Relaxed structures from a DFT study of As on O's site in ZrO2 (Pca21)

They can include metastable forms and reference structures, such as a clean host or a free molecule. Learned potentials proposed many of the starting structures, and made any amorphous part.

A periodic cell (AsO63Zr32, charge -1), relaxed in r2SCAN:
96
Lattice="10.5722 0 0 5.2861 -10.1442 0 5.2861 0 -10.1948" pbc="T T T"
Zr 13.357 -6.29 -10.193
Zr 18.627 -6.242 -10.193
O 19.848 -10.053 -9.068
O 14.702 -10.001 -8.953
O 9.251 -4.728 -8.968
O 6.765 -0.25 -9
O 11.958 -5.255 -8.916
O 17.201 -5.218 -8.946
O 14.607 -4.899 -8.92
O 12.012 -0.189 -8.939
O 16.55 -7.983 -8.36
O 13.918 -7.29 -8.363
O 11.274 -2.915 -8.37
O 5.965 -2.849 -8.37
O 13.924 -2.205 -8.391
O 8.43 -7.026 -8.299
O 8.635 -2.14 -8.309
As 10.904 -8.217 -7.934
Zr 18.405 -8.909 -7.688
Zr 15.704 -6.256 -7.662
Zr 13.086 -3.876 -7.66
Zr 7.686 -3.825 -7.672
Zr 10.476 -1.201 -7.658
Zr 5.148 -1.087 -7.687
Zr 13.243 -9.07 -7.639
Zr 10.306 -5.887 -7.583
O 9.136 -10.005 -6.384
O 14.551 -9.994 -6.355
O 6.493 -5.259 -6.383
O 14.438 -4.896 -6.377
O 6.637 -0.344 -6.365
O 11.848 -0.17 -6.412
O 11.808 -5.216 -6.333
O 9.099 -4.761 -6.32
O 7.285 -7.969 -5.806
O 15.199 -7.254 -5.817
O 7.235 -2.929 -5.77
O 12.52 -2.873 -5.83
O 4.596 -2.193 -5.839
O 9.917 -2.172 -5.779
O 12.674 -8.074 -5.619
O 9.906 -7.062 -5.53
Zr 10.784 -8.908 -5.201
Zr 16.062 -8.97 -5.127
Zr 13.394 -6.269 -5.088
Zr 8.081 -6.24 -5.074
Zr 5.443 -3.88 -5.108
Zr 8.11 -1.205 -5.11
Zr 13.395 -1.186 -5.128
Zr 10.75 -3.866 -5.048
O 9.357 -9.918 -3.866
O 14.635 -9.948 -3.856
O 11.995 -0.196 -3.869
O 6.691 -5.264 -3.81
O 12.009 -5.264 -3.806
O 14.64 -4.887 -3.825
O 9.342 -4.844 -3.782
O 6.691 -0.196 -3.845
O 5.983 -7.988 -3.259
O 5.987 -2.89 -3.256
O 11.302 -2.89 -3.255
O 3.356 -2.18 -3.271
O 8.627 -2.194 -3.261
O 11.262 -7.973 -3.233
O 8.574 -7.211 -3.177
O 13.925 -7.235 -3.235
Zr 7.788 -8.979 -2.589
Zr 13.035 -8.957 -2.614
Zr 5.122 -6.271 -2.553
Zr 10.392 -6.269 -2.566
Zr 7.761 -3.904 -2.551
Zr 5.128 -1.154 -2.605
Zr 10.399 -1.185 -2.605
Zr 13.069 -3.897 -2.544
O 14.426 -9.978 -1.361
O 1.265 -0.262 -1.357
O 9.169 -9.95 -1.299
O 6.505 -5.297 -1.27
O 11.775 -5.262 -1.283
O 3.875 -4.894 -1.286
O 9.132 -4.898 -1.255
O 6.517 -0.202 -1.3
O 9.87 -2.186 -0.764
O 7.209 -7.995 -0.725
O 12.523 -7.971 -0.715
O 4.557 -7.27 -0.72
O 9.866 -7.259 -0.698
O 1.955 -2.924 -0.696
O 7.23 -2.934 -0.716
O 4.607 -2.189 -0.743
Zr 5.423 -9.034 -0.178
Zr 10.762 -8.966 -0.024
Zr 5.454 -3.889 -0.047
Zr 10.699 -3.89 -0.017
Zr 2.831 -1.207 -0.036
Zr 8.074 -1.192 -0.048

A periodic cell (AsO63Zr32, charge +1), relaxed in r2SCAN:
96
Lattice="10.5722 0 0 5.2861 -10.1442 0 5.2861 0 -10.1948" pbc="T T T"
O 9.251 -4.732 -8.96
O 6.764 -0.279 -9.011
O 14.749 -10.032 -8.929
O 11.928 -5.275 -8.909
O 17.193 -5.246 -8.946
O 14.578 -4.879 -8.917
O 12.134 -0.122 -8.939
O 9.566 -9.537 -8.79
O 13.833 -7.324 -8.377
O 5.951 -2.884 -8.358
O 11.315 -2.876 -8.434
O 13.948 -2.075 -8.396
O 16.514 -7.96 -8.347
O 8.469 -7.048 -8.269
O 8.635 -2.148 -8.294
As 10.816 -8.317 -7.982
Zr 13.227 -9.154 -7.665
Zr 13.069 -3.852 -7.667
Zr 7.678 -3.838 -7.67
Zr 18.289 -8.867 -7.602
Zr 15.655 -6.249 -7.647
Zr 10.262 -5.913 -7.591
Zr 5.18 -1.167 -7.623
Zr 10.483 -1.228 -7.619
O 9.141 -9.974 -6.365
O 6.472 -5.267 -6.389
O 11.782 -5.188 -6.368
O 14.402 -4.891 -6.379
O 11.803 -0.146 -6.393
O 14.509 -9.993 -6.327
O 9.103 -4.763 -6.337
O 6.637 -0.353 -6.343
O 12.565 -7.99 -5.857
O 12.499 -2.836 -5.881
O 4.592 -2.201 -5.851
O 15.163 -7.258 -5.812
O 7.225 -2.94 -5.772
O 9.906 -2.178 -5.78
O 7.225 -7.959 -5.749
O 9.877 -7.082 -5.601
Zr 10.77 -8.92 -5.187
Zr 16.014 -8.966 -5.073
Zr 13.364 -6.276 -5.114
Zr 8.079 -6.238 -5.076
Zr 5.432 -3.9 -5.101
Zr 8.104 -1.234 -5.074
Zr 13.389 -1.174 -5.122
Zr 10.751 -3.869 -5.045
O 9.37 -9.934 -3.855
O 11.996 -0.202 -3.872
O 14.631 -9.974 -3.798
O 6.675 -5.288 -3.816
O 12.004 -5.259 -3.825
O 9.336 -4.858 -3.799
O 14.626 -4.895 -3.828
O 6.704 -0.177 -3.836
O 11.296 -7.957 -3.289
O 13.926 -7.281 -3.298
O 6.001 -2.897 -3.274
O 11.308 -2.897 -3.256
O 3.362 -2.189 -3.293
O 5.968 -8.029 -3.182
O 8.595 -7.222 -3.206
O 8.639 -2.211 -3.234
Zr 7.829 -8.994 -2.614
Zr 13.043 -8.97 -2.569
Zr 5.106 -6.275 -2.569
Zr 10.403 -6.276 -2.571
Zr 7.761 -3.933 -2.572
Zr 13.08 -3.901 -2.554
Zr 5.139 -1.172 -2.599
Zr 10.411 -1.217 -2.58
O 1.304 -0.274 -1.377
O 9.184 -9.955 -1.285
O 6.514 -5.293 -1.279
O 11.793 -5.274 -1.294
O 3.873 -4.914 -1.286
O 9.149 -4.885 -1.262
O 6.516 -0.213 -1.287
O 14.442 -9.986 -1.25
O 4.604 -2.219 -0.767
O 7.256 -7.985 -0.748
O 12.513 -7.958 -0.729
O 4.555 -7.271 -0.736
O 9.878 -7.254 -0.703
O 1.956 -2.935 -0.693
O 7.228 -2.915 -0.741
O 9.888 -2.171 -0.707
Zr 5.525 -8.992 -0.291
Zr 5.445 -3.914 -0.061
Zr 8.059 -1.256 -0.057
Zr 10.769 -8.965 -0.02
Zr 8.084 -6.276 -0.005
Zr 13.334 -6.245 -0.002
Zr 10.718 -3.915 -0.032
Zr 2.857 -1.236 -0.04

A periodic cell (AsO63Zr32, charge +3), relaxed in r2SCAN:
96
Lattice="10.5722 0 0 5.2861 -10.1442 0 5.2861 0 -10.1948" pbc="T T T"
Zr 8.081 -1.174 -10.169
O 12.007 -5.236 -8.963
O 9.207 -4.716 -9.015
O 11.983 -10.069 -8.931
O 14.699 -9.969 -8.899
O 19.937 -9.844 -8.942
O 17.26 -5.28 -8.918
O 14.642 -4.879 -8.929
O 11.981 -0.256 -8.922
O 16.61 -7.94 -8.409
O 13.864 -7.291 -8.413
O 5.968 -2.805 -8.418
O 13.906 -2.125 -8.391
O 11.2 -3.027 -8.303
O 8.565 -2.083 -8.281
O 8.806 -7.299 -8.202
Zr 15.68 -6.251 -7.662
Zr 10.404 -5.634 -7.668
Zr 7.657 -3.813 -7.672
Zr 13.128 -3.839 -7.651
Zr 13.245 -9.032 -7.579
Zr 18.2 -9.048 -7.614
As 10.435 -8.089 -7.56
Zr 10.432 -1.246 -7.64
Zr 5.106 -1.142 -7.622
O 6.48 -5.26 -6.39
O 14.43 -4.91 -6.378
O 9.116 -4.745 -6.36
O 11.759 -0.171 -6.366
O 9.068 -10.036 -6.303
O 14.489 -9.997 -6.343
O 11.837 -5.157 -6.336
O 6.583 -0.303 -6.342
O 9.999 -7.188 -5.973
O 12.487 -7.981 -5.898
O 15.116 -7.316 -5.881
O 12.514 -2.845 -5.852
O 4.579 -2.224 -5.868
O 7.223 -7.937 -5.83
O 7.208 -2.924 -5.788
O 9.898 -2.169 -5.772
Zr 16.022 -8.956 -5.061
Zr 13.379 -6.271 -5.104
Zr 8.069 -6.228 -5.132
Zr 5.433 -3.894 -5.092
Zr 8.109 -1.242 -5.092
Zr 10.777 -9.085 -5.043
Zr 10.768 -3.827 -5.021
Zr 13.369 -1.224 -5.05
O 9.385 -9.994 -3.777
O 14.636 -9.972 -3.825
O 6.727 -5.301 -3.846
O 12.018 -5.269 -3.811
O 9.369 -4.915 -3.841
O 14.649 -4.92 -3.833
O 6.716 -0.213 -3.814
O 12.015 -0.18 -3.821
O 8.69 -7.303 -3.393
O 11.324 -7.953 -3.335
O 13.959 -7.289 -3.307
O 11.331 -2.886 -3.253
O 3.392 -2.228 -3.265
O 8.665 -2.226 -3.272
O 6.006 -7.991 -3.223
O 5.999 -2.923 -3.241
Zr 7.824 -8.964 -2.568
Zr 13.058 -8.957 -2.574
Zr 5.144 -6.269 -2.56
Zr 10.429 -6.27 -2.579
Zr 7.785 -3.921 -2.578
Zr 10.412 -1.205 -2.589
Zr 13.088 -3.91 -2.542
Zr 5.139 -1.217 -2.52
O 14.465 -9.962 -1.316
O 6.536 -5.267 -1.302
O 11.822 -5.282 -1.277
O 3.895 -4.913 -1.3
O 9.179 -4.886 -1.294
O 1.257 -0.254 -1.312
O 6.527 -0.18 -1.276
O 9.148 -9.962 -1.244
O 9.848 -7.292 -0.785
O 7.187 -7.953 -0.736
O 12.522 -7.952 -0.732
O 4.575 -7.254 -0.678
O 1.967 -2.904 -0.69
O 7.22 -2.869 -0.734
O 4.569 -2.165 -0.68
O 9.872 -2.177 -0.737
Zr 5.441 -9.034 -0.229
Zr 5.475 -3.861 -0.093
Zr 10.737 -8.974 -0.027
Zr 8.11 -6.261 -0.04
Zr 13.352 -6.23 -0.049
Zr 10.738 -3.887 -0.041
Zr 8.103 -1.187 -0.04

A periodic cell (AsO63Zr32, atomic moments summing to 0.7 μB), relaxed in r2SCAN:
96
Lattice="10.5722 0 0 5.2861 -10.1442 0 5.2861 0 -10.1948" pbc="T T T"
Zr 13.358 -6.293 -10.189
O 19.893 -9.949 -9.011
O 9.235 -4.723 -8.967
O 6.748 -0.259 -9.002
O 14.703 -10.01 -8.947
O 17.213 -5.258 -8.931
O 11.958 -5.247 -8.91
O 14.603 -4.906 -8.911
O 12.01 -0.2 -8.939
O 16.539 -7.979 -8.363
O 13.865 -7.317 -8.356
O 5.947 -2.873 -8.369
O 11.261 -2.934 -8.355
O 13.918 -2.169 -8.384
O 8.531 -7.113 -8.294
O 8.621 -2.133 -8.294
As 10.947 -8.122 -8.013
Zr 18.329 -8.932 -7.677
Zr 7.667 -3.827 -7.669
Zr 5.144 -1.116 -7.685
Zr 13.232 -9.139 -7.644
Zr 15.681 -6.262 -7.648
Zr 10.295 -5.822 -7.57
Zr 13.087 -3.865 -7.649
Zr 10.471 -1.22 -7.646
O 9.165 -9.953 -6.405
O 14.54 -9.995 -6.352
O 6.477 -5.258 -6.379
O 14.425 -4.894 -6.369
O 6.628 -0.327 -6.38
O 11.839 -0.169 -6.406
O 11.801 -5.19 -6.327
O 9.08 -4.742 -6.306
O 4.592 -2.183 -5.851
O 7.256 -7.964 -5.805
O 15.188 -7.254 -5.808
O 7.216 -2.917 -5.777
O 12.519 -2.852 -5.828
O 9.914 -2.166 -5.766
O 12.647 -8.05 -5.702
O 9.89 -7.07 -5.58
Zr 10.784 -8.893 -5.208
Zr 16.05 -8.966 -5.108
Zr 13.385 -6.272 -5.088
Zr 8.077 -6.246 -5.075
Zr 5.438 -3.879 -5.1
Zr 8.102 -1.214 -5.098
Zr 13.411 -1.167 -5.133
Zr 10.753 -3.849 -5.021
O 9.366 -9.92 -3.872
O 6.695 -0.188 -3.851
O 11.998 -0.199 -3.872
O 14.631 -9.954 -3.845
O 6.693 -5.263 -3.808
O 12.014 -5.259 -3.802
O 9.346 -4.853 -3.778
O 14.64 -4.887 -3.821
O 11.275 -7.962 -3.262
O 13.929 -7.251 -3.258
O 5.995 -2.889 -3.256
O 3.361 -2.18 -3.281
O 8.637 -2.202 -3.261
O 5.986 -7.999 -3.245
O 8.586 -7.218 -3.194
O 11.308 -2.897 -3.233
Zr 7.804 -8.984 -2.6
Zr 13.035 -8.96 -2.605
Zr 5.122 -6.271 -2.56
Zr 10.398 -6.269 -2.562
Zr 5.136 -1.157 -2.605
Zr 10.402 -1.195 -2.602
Zr 7.766 -3.909 -2.547
Zr 13.083 -3.897 -2.54
O 1.281 -0.272 -1.365
O 9.176 -9.954 -1.298
O 14.436 -9.987 -1.347
O 6.512 -5.291 -1.268
O 11.79 -5.276 -1.278
O 3.881 -4.908 -1.281
O 6.522 -0.203 -1.299
O 9.139 -4.895 -1.248
O 7.214 -7.997 -0.736
O 12.516 -7.973 -0.716
O 4.55 -7.284 -0.749
O 9.862 -7.264 -0.7
O 1.961 -2.937 -0.682
O 7.231 -2.909 -0.71
O 4.602 -2.195 -0.747
O 9.882 -2.184 -0.738
Zr 5.448 -9.035 -0.217
Zr 5.46 -3.887 -0.053
Zr 10.755 -8.972 -0.033
Zr 13.354 -6.255 -0.001
Zr 10.708 -3.91 -0.021
Zr 2.835 -1.22 -0.04
Zr 8.095 -1.189 -0.036

A periodic cell (AsO63Zr32, charge +2, atomic moments summing to 0.8 μB), relaxed in r2SCAN:
96
Lattice="10.5722 0 0 5.2861 -10.1442 0 5.2861 0 -10.1948" pbc="T T T"
O 19.913 -9.891 -8.968
O 9.256 -4.808 -8.951
O 6.717 -0.041 -8.957
O 14.693 -9.973 -8.907
O 11.986 -5.268 -8.898
O 17.27 -5.297 -8.914
O 14.634 -4.89 -8.915
O 11.982 -0.247 -8.923
O 16.613 -7.94 -8.381
O 13.854 -7.302 -8.383
O 5.971 -2.854 -8.395
O 13.916 -2.145 -8.391
O 11.235 -2.98 -8.322
O 8.598 -2.127 -8.311
O 8.844 -7.34 -8.213
As 10.508 -8.258 -8.083
Zr 7.687 -3.841 -7.672
Zr 13.222 -9.062 -7.584
Zr 18.206 -9.046 -7.599
Zr 15.68 -6.25 -7.646
Zr 13.111 -3.848 -7.644
Zr 5.127 -1.172 -7.634
Zr 10.429 -1.243 -7.64
Zr 10.396 -5.793 -7.537
O 9.102 -10.001 -6.351
O 14.487 -9.987 -6.352
O 6.499 -5.265 -6.383
O 14.439 -4.898 -6.369
O 6.581 -0.27 -6.367
O 11.768 -0.175 -6.374
O 11.841 -5.157 -6.301
O 9.128 -4.736 -6.338
O 12.542 -7.968 -5.861
O 4.588 -2.209 -5.86
O 7.225 -7.958 -5.794
O 15.148 -7.282 -5.846
O 7.211 -2.909 -5.809
O 12.516 -2.837 -5.837
O 9.895 -2.154 -5.759
O 9.914 -7.078 -5.694
Zr 10.741 -8.919 -5.183
Zr 16.018 -8.952 -5.063
Zr 13.384 -6.257 -5.084
Zr 8.1 -6.248 -5.091
Zr 5.45 -3.893 -5.094
Zr 8.077 -1.218 -5.086
Zr 13.391 -1.194 -5.077
Zr 10.757 -3.819 -5.005
O 11.999 -0.187 -3.851
O 14.619 -9.961 -3.84
O 9.379 -9.933 -3.836
O 6.706 -5.276 -3.817
O 12.018 -5.248 -3.794
O 9.352 -4.865 -3.8
O 14.645 -4.887 -3.821
O 6.696 -0.176 -3.842
O 11.298 -7.94 -3.314
O 13.945 -7.269 -3.3
O 8.625 -7.241 -3.257
O 6.008 -2.887 -3.267
O 3.379 -2.184 -3.268
O 8.643 -2.21 -3.264
O 5.979 -8.013 -3.201
O 11.322 -2.885 -3.231
Zr 7.83 -8.979 -2.596
Zr 13.032 -8.953 -2.597
Zr 5.135 -6.256 -2.567
Zr 10.414 -6.263 -2.572
Zr 7.771 -3.914 -2.555
Zr 5.146 -1.168 -2.575
Zr 10.398 -1.201 -2.603
Zr 13.089 -3.886 -2.537
O 1.3 -0.296 -1.352
O 14.442 -9.988 -1.344
O 9.175 -9.95 -1.27
O 6.517 -5.271 -1.267
O 11.818 -5.281 -1.272
O 3.886 -4.895 -1.283
O 9.162 -4.883 -1.265
O 6.526 -0.187 -1.286
O 7.212 -7.966 -0.755
O 4.539 -7.257 -0.76
O 12.52 -7.96 -0.721
O 9.866 -7.267 -0.727
O 1.971 -2.926 -0.669
O 7.219 -2.892 -0.709
O 4.585 -2.18 -0.711
O 9.877 -2.182 -0.733
Zr 5.462 -9.012 -0.322
Zr 13.356 -6.231 -0.057
Zr 10.746 -8.969 -0.026
Zr 8.096 -6.27 -0.018
Zr 5.456 -3.88 -0.042
Zr 10.731 -3.896 -0.033
Zr 2.822 -1.187 -0.005
Zr 8.093 -1.2 -0.047

A periodic cell (AsO63Zr32, charge +5), relaxed in r2SCAN:
96
Lattice="10.5722 0 0 5.2861 -10.1442 0 5.2861 0 -10.1948" pbc="T T T"
Zr 13.387 -1.263 -10.178
O 14.61 -9.943 -8.874
O 11.966 -5.291 -8.928
O 17.31 -5.293 -8.911
O 9.327 -4.908 -8.94
O 14.651 -4.818 -8.941
O 12.056 -0.187 -8.896
O 9.96 -10.04 -8.824
O 6.08 -2.893 -8.555
O 11.555 -8.007 -8.535
O 14.013 -7.153 -8.489
O 8.672 -2.207 -8.476
O 16.56 -7.913 -8.428
O 8.827 -7.456 -8.352
O 11.294 -2.891 -8.418
O 13.974 -2.235 -8.383
Zr 15.713 -6.169 -7.707
Zr 10.387 -6.108 -7.654
Zr 7.778 -3.868 -7.705
Zr 13.025 -3.925 -7.664
Zr 10.401 -1.244 -7.614
Zr 18.108 -8.915 -7.537
As 10.556 -9.04 -7.445
Zr 13.513 -8.699 -7.363
Zr 5.121 -1.658 -7.372
O 6.615 -0.121 -7.223
O 3.669 -0.092 -6.512
O 11.802 -5.26 -6.381
O 6.53 -5.226 -6.361
O 14.453 -4.946 -6.371
O 9.137 -4.829 -6.418
O 11.656 -0.15 -6.286
O 14.418 -10.079 -6.206
O 14.946 -7.501 -6.106
O 6.949 -2.656 -6.083
O 12.412 -2.869 -5.901
O 9.753 -2.305 -5.885
O 12.37 -7.956 -5.781
O 17.687 -7.908 -5.79
O 9.854 -7.05 -5.793
O 4.424 -2.348 -5.649
Zr 13.36 -6.257 -5.084
Zr 8.088 -6.208 -5.129
Zr 10.73 -3.91 -5.095
Zr 13.258 -1.238 -5.059
Zr 15.951 -8.966 -4.959
Zr 5.46 -3.987 -5.043
Zr 8.102 -1.296 -5.001
Zr 10.544 -8.593 -4.689
O 6.661 -0.089 -4.008
O 9.313 -10.016 -3.874
O 6.712 -5.293 -3.798
O 11.987 -5.287 -3.825
O 9.3 -4.893 -3.822
O 14.628 -4.923 -3.822
O 14.657 -10.04 -3.699
O 11.982 -0.196 -3.726
O 8.885 -7.459 -3.483
O 14.051 -7.377 -3.426
O 6.102 -2.851 -3.374
O 11.306 -2.894 -3.319
O 8.69 -2.236 -3.289
O 6.063 -7.956 -3.224
O 3.359 -2.194 -3.22
O 11.423 -7.879 -3.073
Zr 7.823 -8.99 -2.555
Zr 5.135 -6.243 -2.559
Zr 13.08 -3.898 -2.559
Zr 5.162 -1.19 -2.646
Zr 13.132 -9.018 -2.528
Zr 10.409 -6.169 -2.505
Zr 7.774 -3.906 -2.536
Zr 10.471 -1.25 -2.474
O 9.241 -9.958 -1.3
O 11.837 -5.293 -1.268
O 6.517 -5.242 -1.279
O 3.872 -4.905 -1.277
O 9.174 -4.893 -1.29
O 6.566 -0.236 -1.342
O 14.482 -9.966 -1.164
O 1.315 -0.227 -1.103
O 7.243 -7.899 -0.841
O 9.867 -7.273 -0.774
O 4.546 -7.241 -0.809
O 1.944 -2.887 -0.785
O 4.618 -2.215 -0.811
O 9.839 -2.242 -0.758
O 12.566 -8.011 -0.685
O 7.224 -2.889 -0.735
Zr 5.491 -8.855 -0.225
Zr 10.771 -8.973 -0.053
Zr 10.763 -3.905 -0.064
Zr 2.981 -1.282 -0.087
Zr 13.363 -6.286 -0.015
Zr 8.119 -6.238 -0.034
Zr 5.458 -3.915 -0.024

A periodic cell (AsO63Zr32, charge +4, atomic moments summing to 0.7 μB), relaxed in r2SCAN:
96
Lattice="10.5722 0 0 5.2861 -10.1442 0 5.2861 0 -10.1948" pbc="T T T"
Zr 8.092 -1.178 -10.177
O 9.233 -4.761 -8.986
O 11.981 -10.085 -8.941
O 14.682 -9.967 -8.9
O 19.989 -9.702 -8.859
O 11.984 -5.263 -8.944
O 17.258 -5.293 -8.921
O 14.624 -4.858 -8.929
O 11.965 -0.257 -8.929
O 16.548 -7.935 -8.41
O 13.827 -7.271 -8.396
O 5.976 -2.842 -8.417
O 13.913 -2.075 -8.372
O 11.218 -3.01 -8.313
O 8.568 -2.107 -8.299
O 8.758 -7.293 -8.212
As 10.24 -8.274 -7.694
Zr 15.66 -6.226 -7.654
Zr 7.681 -3.843 -7.673
Zr 13.227 -9.019 -7.566
Zr 18.071 -9.031 -7.608
Zr 10.418 -5.705 -7.637
Zr 13.114 -3.824 -7.648
Zr 10.403 -1.256 -7.642
Zr 5.147 -1.214 -7.609
O 9.118 -9.914 -6.352
O 6.487 -5.252 -6.392
O 14.433 -4.884 -6.373
O 9.143 -4.775 -6.364
O 11.749 -0.177 -6.36
O 14.476 -9.993 -6.334
O 11.836 -5.157 -6.333
O 6.554 -0.236 -6.349
O 9.978 -7.262 -6.061
O 12.509 -7.963 -5.862
O 15.124 -7.296 -5.87
O 4.588 -2.184 -5.863
O 7.185 -7.932 -5.826
O 7.2 -2.898 -5.819
O 12.526 -2.829 -5.84
O 9.889 -2.174 -5.776
Zr 13.392 -6.266 -5.088
Zr 8.07 -6.24 -5.132
Zr 5.441 -3.896 -5.091
Zr 8.105 -1.238 -5.084
Zr 13.39 -1.188 -5.07
Zr 10.815 -9.032 -4.999
Zr 16 -8.946 -5.033
Zr 10.774 -3.82 -5.018
O 9.403 -10 -3.797
O 14.644 -9.979 -3.8
O 6.729 -5.304 -3.85
O 12.023 -5.262 -3.809
O 9.367 -4.916 -3.847
O 14.663 -4.914 -3.825
O 6.734 -0.201 -3.808
O 12.028 -0.178 -3.835
O 8.721 -7.326 -3.435
O 11.342 -7.947 -3.3
O 13.97 -7.289 -3.288
O 6.014 -2.919 -3.261
O 3.39 -2.218 -3.292
O 8.668 -2.228 -3.273
O 6.011 -8 -3.198
O 11.325 -2.896 -3.237
Zr 7.841 -8.97 -2.587
Zr 5.147 -6.267 -2.553
Zr 10.433 -6.253 -2.575
Zr 7.79 -3.926 -2.586
Zr 10.418 -1.216 -2.577
Zr 13.079 -8.961 -2.545
Zr 13.102 -3.9 -2.545
Zr 5.148 -1.226 -2.529
O 9.161 -9.965 -1.26
O 14.473 -9.972 -1.273
O 6.544 -5.264 -1.294
O 11.832 -5.287 -1.282
O 3.901 -4.909 -1.292
O 9.187 -4.882 -1.299
O 1.285 -0.267 -1.331
O 6.531 -0.191 -1.279
O 7.212 -7.952 -0.75
O 9.843 -7.285 -0.79
O 12.523 -7.967 -0.705
O 4.584 -7.254 -0.667
O 1.968 -2.91 -0.689
O 7.219 -2.877 -0.734
O 4.573 -2.177 -0.694
O 9.873 -2.173 -0.711
Zr 5.497 -9.025 -0.272
Zr 13.349 -6.235 -0.058
Zr 5.461 -3.877 -0.079
Zr 10.748 -3.898 -0.05
Zr 8.079 -1.22 -0.05
Zr 10.719 -8.98 -0.046
Zr 8.116 -6.251 -0.036

A periodic cell (AsO63Zr32, charge -1), relaxed in r2SCAN:
96
Lattice="10.5722 0 0 5.2861 -10.1442 0 5.2861 0 -10.1948" pbc="T T T"
Zr 15.997 -3.859 -10.178
Zr 8.097 -1.161 -10.192
Zr 13.371 -1.172 -10.178
O 11.964 -5.239 -9.006
O 9.261 -4.798 -9.012
O 14.631 -9.953 -8.932
O 19.926 -9.923 -8.924
O 17.238 -5.269 -8.909
O 14.611 -4.881 -8.918
O 6.711 -0.192 -8.924
O 11.994 -0.16 -8.925
O 11.31 -2.84 -8.458
O 11.291 -8.009 -8.392
O 16.507 -7.976 -8.361
O 8.45 -7.267 -8.439
O 13.907 -7.264 -8.4
O 8.629 -2.166 -8.368
O 13.914 -2.146 -8.375
O 5.957 -2.895 -8.349
Zr 10.226 -6.345 -7.975
Zr 15.693 -6.241 -7.657
Zr 7.756 -3.889 -7.664
Zr 5.105 -1.183 -7.658
Zr 10.409 -1.184 -7.689
Zr 18.321 -8.975 -7.619
Zr 13.063 -8.937 -7.613
Zr 13.053 -3.907 -7.646
O 9.124 -10.022 -6.393
O 14.455 -9.963 -6.396
O 6.492 -5.29 -6.366
O 9.022 -4.929 -6.431
O 6.49 -0.213 -6.388
O 11.781 -0.202 -6.385
O 14.518 -4.852 -6.339
As 11.671 -5.553 -6.214
O 9.697 -7.462 -6.004
O 15.181 -7.309 -5.851
O 9.826 -2.143 -5.891
O 17.74 -7.985 -5.814
O 7.227 -2.882 -5.819
O 12.478 -2.82 -5.817
O 4.593 -2.196 -5.818
O 12.627 -8.146 -5.661
Zr 8.112 -6.28 -5.157
Zr 16.032 -9.012 -5.117
Zr 10.736 -8.941 -5.139
Zr 5.477 -3.898 -5.112
Zr 8.069 -1.156 -5.139
Zr 13.398 -1.198 -5.112
Zr 13.608 -6.333 -4.928
Zr 10.655 -3.68 -4.919
O 14.61 -9.951 -3.828
O 9.368 -9.944 -3.828
O 6.765 -5.28 -3.824
O 9.371 -4.912 -3.818
O 14.762 -4.924 -3.772
O 6.695 -0.242 -3.809
O 11.994 -0.194 -3.829
O 12.119 -5.212 -3.609
O 8.725 -2.24 -3.369
O 6.003 -7.977 -3.271
O 11.295 -7.939 -3.304
O 8.686 -7.275 -3.308
O 6.025 -2.885 -3.262
O 3.392 -2.192 -3.296
O 13.992 -7.288 -3.079
O 11.329 -2.815 -3.146
Zr 13.011 -8.99 -2.564
Zr 7.797 -8.948 -2.586
Zr 10.458 -6.232 -2.558
Zr 7.785 -3.889 -2.587
Zr 5.135 -1.178 -2.572
Zr 5.211 -6.277 -2.484
Zr 13.107 -3.851 -2.482
Zr 10.399 -1.123 -2.532
O 9.155 -9.935 -1.281
O 14.437 -9.923 -1.273
O 6.544 -5.223 -1.293
O 3.888 -4.899 -1.288
O 9.16 -4.857 -1.277
O 1.244 -0.186 -1.279
O 6.501 -0.175 -1.269
O 11.766 -5.231 -1.202
O 7.213 -7.92 -0.78
O 12.478 -7.943 -0.762
O 7.238 -2.842 -0.776
O 4.565 -2.177 -0.753
O 9.871 -7.242 -0.738
O 9.868 -2.144 -0.716
O 1.948 -2.889 -0.646
O 4.63 -7.186 -0.541
Zr 13.301 -6.228 -0.069
Zr 5.473 -8.98 -0.007
Zr 10.721 -8.939 0.001
Zr 8.101 -6.24 -0.021
Zr 5.469 -3.854 -0.036
